Relaxed structures: SrMgZnSi2

In SrMgZnSi2, every Zn atom was replaced by Li or Cd. Each began in the structure of SrMgZnSi2, and the atoms and the lattice relaxed within its symmetry.

SrMgZnSi2 (P42/mmc), relaxed in LDA (GPAW):
{"group": "P4_2/mmc", "cell": {"a": 4.287, "c": 10.659}, "sites": [["Mg", "2e", 0, 0, 0.25], ["Si", "4i", 0, 0.5, 0.3877], ["Sr", "2c", 0, 0.5, 0], ["Zn", "2f", 0.5, 0.5, 0.25]]}

SrMgZnSi2 (P42/mmc), relaxed in TM (VASP):
{"group": "P4_2/mmc", "cell": {"a": 4.327, "c": 10.722}, "sites": [["Mg", "2e", 0, 0, 0.25], ["Si", "4i", 0, 0.5, 0.3879], ["Sr", "2c", 0, 0.5, 0], ["Zn", "2f", 0.5, 0.5, 0.25]]}

SrMgLiSi2 (P42/mmc), relaxed in LDA (GPAW):
{"group": "P4_2/mmc", "cell": {"a": 4.315, "c": 11.016}, "sites": [["Li", "2f", 0.5, 0.5, 0.25], ["Mg", "2e", 0, 0, 0.25], ["Si", "4i", 0, 0.5, 0.394], ["Sr", "2c", 0, 0.5, 0]]}

SrMgLiSi2 (P42/mmc), relaxed in TM (VASP):
{"group": "P4_2/mmc", "cell": {"a": 4.355, "c": 11.075}, "sites": [["Li", "2f", 0.5, 0.5, 0.25], ["Mg", "2e", 0, 0, 0.25], ["Si", "4i", 0, 0.5, 0.394], ["Sr", "2c", 0, 0.5, 0]]}

SrMgCdSi2 (P42/mmc), relaxed in LDA (GPAW):
{"group": "P4_2/mmc", "cell": {"a": 4.383, "c": 10.968}, "sites": [["Cd", "2f", 0.5, 0.5, 0.25], ["Mg", "2e", 0, 0, 0.25], ["Si", "4i", 0, 0.5, 0.3916], ["Sr", "2c", 0, 0.5, 0]]}

SrMgCdSi2 (P42/mmc), relaxed in r2SCAN (GPAW):
{"group": "P4_2/mmc", "cell": {"a": 4.494, "c": 11.091}, "sites": [["Cd", "2f", 0.5, 0.5, 0.25], ["Mg", "2e", 0, 0, 0.25], ["Si", "4i", 0, 0.5, 0.3912], ["Sr", "2c", 0, 0.5, 0]]}

SrMgCdSi2 (P42/mmc), relaxed in TM (VASP):
{"group": "P4_2/mmc", "cell": {"a": 4.429, "c": 11.093}, "sites": [["Cd", "2f", 0.5, 0.5, 0.25], ["Mg", "2e", 0, 0, 0.25], ["Si", "4i", 0, 0.5, 0.3923], ["Sr", "2c", 0, 0.5, 0]]}

SrMgLiSi2 (P42/mmc), held on the lattice of SrMgZnSi2, relaxed in PBEsol (VASP):
{"group": "P4_2/mmc", "cell": {"a": 4.336, "c": 10.788}, "sites": [["Li", "2f", 0.5, 0.5, 0.25], ["Mg", "2e", 0, 0, 0.25], ["Si", "4i", 0, 0.5, 0.3926], ["Sr", "2c", 0, 0.5, 0]]}

SrMgLiSi2 (P42/mmc), held on the lattice of SrMgZnSi2, relaxed in LDA (GPAW):
{"group": "P4_2/mmc", "cell": {"a": 4.288, "c": 10.663}, "sites": [["Li", "2f", 0.5, 0.5, 0.25], ["Mg", "2e", 0, 0, 0.25], ["Si", "4i", 0, 0.5, 0.3921], ["Sr", "2c", 0, 0.5, 0]]}

SrMgLiSi2 (P42/mmc), held on the lattice of SrMgZnSi2, relaxed in TM (VASP):
{"group": "P4_2/mmc", "cell": {"a": 4.328, "c": 10.722}, "sites": [["Li", "2f", 0.5, 0.5, 0.25], ["Mg", "2e", 0, 0, 0.25], ["Si", "4i", 0, 0.5, 0.3921], ["Sr", "2c", 0, 0.5, 0]]}
